Relaxed structures: SnSi3Ge4

One point defect at a time was put into SnSi3Ge4: Sn vacancy; Ge vacancy; Si interstitial. The perfect cell has 32 atoms. Its lattice was held, and the atoms relaxed.

SnSi3Ge4 (P-43m), relaxed in BLYP (VASP):
{"group": "P-43m", "cell": {"a": 5.874}, "sites": [["Ge", "4e", 0.2611, 0.2611, 0.7389], ["Si", "3c", 0, 0.5, 0.5], ["Sn", "1a", 0, 0, 0]]}

A neutral Sn vacancy in SnSi3Ge4 (P-43m), 32-atom cell, relaxed in PBEsol (GPAW):
{"group": "I-43m", "cell": {"a": 11.376}, "sites": [["Ge", "8c", 0.1138, 0.1138, 0.8862], ["Ge", "24g", 0.1308, 0.3669, 0.6331], ["Si", "24g", 0.0009, 0.2451, 0.2451], ["Sn", "6b", 0, 0, 0.5]]}

A neutral Sn vacancy in SnSi3Ge4 (P-43m), 32-atom cell, relaxed in BLYP (VASP):
{"group": "I-43m", "cell": {"a": 11.748}, "sites": [["Ge", "8c", 0.1186, 0.1186, 0.8814], ["Ge", "24g", 0.131, 0.3676, 0.6324], ["Si", "24g", 0.0015, 0.2465, 0.2465], ["Sn", "6b", 0, 0, 0.5]]}

A neutral Ge vacancy in SnSi3Ge4 (P-43m), 32-atom cell, relaxed in BLYP (VASP):
{"group": "R3m", "cell": {"a": 16.614, "c": 10.174}, "sites": [["Ge", "9b", 0.0787, 0.1575, 0.9315], ["Ge", "9b", 0.1588, 0.0794, 0.5814], ["Ge", "9b", 0.1674, 0.3348, 0.5767], ["Ge", "18c", 0.0096, 0.2575, 0.2618], ["Si", "9b", 0.0853, 0.1707, 0.1825], ["Si", "9b", 0.1626, 0.0813, 0.8358], ["Si", "18c", 0.0019, 0.2482, 0.506], ["Sn", "3a", 0, 0, 0.3079], ["Sn", "9b", 0.1667, 0.3335, 0.841]]}

A neutral Si interstitial in SnSi3Ge4 (P-43m), 32-atom cell, relaxed in r2SCAN (VASP):
{"group": "I-42m", "cell": {"a": 11.369, "c": 11.369}, "sites": [["Ge", "8i", 0.1323, 0.1323, 0.6172], ["Ge", "8i", 0.1375, 0.1375, 0.1264], ["Ge", "16j", 0.1293, 0.3683, 0.8825], ["Si", "2a", 0, 0, 0], ["Si", "8f", 0, 0.2472, 0], ["Si", "8g", 0, 0.2515, 0.5], ["Si", "8i", 0.2446, 0.2446, 0.7574], ["Sn", "4d", 0, 0.5, 0.25], ["Sn", "4e", 0, 0, 0.2557]]}

A neutral Si interstitial in SnSi3Ge4 (P-43m), 32-atom cell, relaxed in PBEsol (GPAW):
{"group": "I-42m", "cell": {"a": 11.376, "c": 11.376}, "sites": [["Ge", "8i", 0.1321, 0.1321, 0.617], ["Ge", "8i", 0.1381, 0.1381, 0.1275], ["Ge", "16j", 0.1288, 0.3685, 0.8828], ["Si", "2a", 0, 0, 0], ["Si", "8f", 0, 0.2464, 0], ["Si", "8g", 0, 0.2515, 0.5], ["Si", "8i", 0.2439, 0.2439, 0.7579], ["Sn", "4d", 0, 0.5, 0.25], ["Sn", "4e", 0, 0, 0.2553]]}

A neutral Si interstitial in SnSi3Ge4 (P-43m), 32-atom cell, relaxed in BLYP (VASP):
{"group": "I-42m", "cell": {"a": 11.748, "c": 11.748}, "sites": [["Ge", "8i", 0.1321, 0.1321, 0.6176], ["Ge", "8i", 0.136, 0.136, 0.1243], ["Ge", "16j", 0.1302, 0.3695, 0.8815], ["Si", "2a", 0, 0, 0], ["Si", "8f", 0, 0.251, 0], ["Si", "8g", 0, 0.2508, 0.5], ["Si", "8i", 0.2459, 0.2459, 0.756], ["Sn", "4d", 0, 0.5, 0.25], ["Sn", "4e", 0, 0, 0.2562]]}
